Relaxed structures: Hf3Zr2V3N8

The amount of O in Hf3Zr2V3N8 was varied, by putting it in place of one N atom (site 5 of 8) in cells of 48 and 16 atoms. In each cell the atoms and the lattice relaxed.

Hf3Zr2V3N8 (R3m), relaxed in r2SCAN:
{"group": "R3m", "cell": {"a": 3.149, "c": 59.785}, "sites": [["Hf", "3a", 0, 0, 0.6275], ["Hf", "3a", 0, 0, 0.7534], ["Hf", "3a", 0, 0, 0.8706], ["N", "3a", 0, 0, 0.0651], ["N", "3a", 0, 0, 0.1831], ["N", "3a", 0, 0, 0.3148], ["N", "3a", 0, 0, 0.4407], ["N", "3a", 0, 0, 0.5581], ["N", "3a", 0, 0, 0.6865], ["N", "3a", 0, 0, 0.8119], ["N", "3a", 0, 0, 0.9395], ["V", "3a", 0, 0, 0.0015], ["V", "3a", 0, 0, 0.1298], ["V", "3a", 0, 0, 0.4942], ["Zr", "3a", 0, 0, 0.2486], ["Zr", "3a", 0, 0, 0.3748]]}

O substituting for N (site 5 of 8) in Hf3Zr2V3N8 (R3m), 4.17% O, spin-polarized, relaxed in PBEsol (doubtful):
48
Lattice="-4.6766 -2.7 -0.0002 4.6764 -2.6998 0.0001 1.5595 0.9004 19.9219" pbc="T T T"
V -0.003 -0.002 0.042
V -1.558 -2.698 0.121
V 1.561 -2.7 0.121
N -3.115 -1.799 1.161
N 0.001 -1.804 1.163
N 3.114 -1.797 1.163
Zr 0 -3.609 2.471
Zr -1.552 -0.896 2.474
Zr 1.551 -0.895 2.471
N -1.559 -2.701 3.865
N 1.558 -2.699 3.865
N 0.001 0.001 3.879
Hf -3.116 -1.799 5.17
Hf 0 -1.802 5.169
Hf 3.116 -1.799 5.169
N 0 -3.589 6.452
N -1.569 -0.906 6.451
N 1.569 -0.905 6.453
V -0.002 -0.001 7.525
V -1.558 -2.699 7.597
V 1.56 -2.7 7.597
N -3.226 -1.863 8.73
N 3.227 -1.861 8.73
N 0.001 -1.675 8.73
V 0.001 -3.357 9.649
V -1.768 -1.021 9.646
V 1.77 -1.02 9.649
N -1.559 -2.699 10.901
N 1.56 -2.7 10.901
O 0.001 0 11.053
Hf -3.077 -1.776 12.226
Hf 0 -1.847 12.226
Hf 3.077 -1.776 12.226
N 0 -3.61 13.478
N -1.548 -0.894 13.478
N 1.55 -0.895 13.478
Zr -1.56 -2.699 14.892
Zr 1.559 -2.701 14.892
Zr 0.002 0.001 14.864
N -3.12 -1.801 16.298
N 0 -1.797 16.293
N 3.121 -1.801 16.293
Hf -0.002 -3.598 17.571
Hf -1.557 -0.899 17.572
Hf 1.559 -0.902 17.571
N -1.55 -2.704 18.837
N 1.559 -2.69 18.837
N -0.008 -0.005 18.839

O substituting for N (site 5 of 8) in Hf3Zr2V3N8 (R3m), 12.5% O, spin-polarized, relaxed in PBEsol:
16
Lattice="1.5667 2.7135 0 -1.5667 2.7135 0 0 -1.809 19.8968" pbc="T T T"
V 0 0 0.073
N 0 3.618 1.165
Zr 0 1.809 2.466
N 0 0 3.857
Hf 0 3.618 5.143
N 0 1.809 6.41
V 0 0 7.554
N 0 3.618 8.733
V 0 1.809 9.43
O 0 0 11.006
Hf 0 3.618 12.32
N 0 1.809 13.487
Zr 0 0 14.868
N 0 3.618 16.297
Hf 0 1.809 17.587
N 0 0 18.829

O substituting for N (site 5 of 8) in Hf3Zr2V3N8 (R3m), 12.5% O, spin-polarized, relaxed in r2SCAN (doubtful):
16
Lattice="1.5945 2.7618 0 -1.5945 2.7618 0 0 -1.8412 20.0274" pbc="T T T"
V 0 0 0.107
N 0 3.682 1.204
Zr 0 1.841 2.466
N 0 0 3.885
Hf 0 3.682 5.195
N 0 1.841 6.367
V 0 0 7.638
N 0 3.682 8.759
V 0 1.841 9.616
O 0 0 11.134
Hf 0 3.682 12.405
N 0 1.841 13.543
Zr 0 0 14.954
N 0 3.682 16.398
Hf 0 1.841 17.67
N 0 0 18.865
